Relaxed structures: In2SbBi

In In2SbBi, every Bi atom was replaced by P or As. Each began in the structure of In2SbBi, and the atoms and the lattice relaxed within its symmetry.

In2SbAs (P4mm), relaxed in PBE+D3(BJ) (VASP):
{"group": "P4mm", "cell": {"a": 4.706, "c": 4.62}, "sites": [["As", "1b", 0.5, 0.5, 0.6439], ["In", "2c", 0, 0.5, 0.9862], ["Sb", "1a", 0, 0, 0.3838]]}
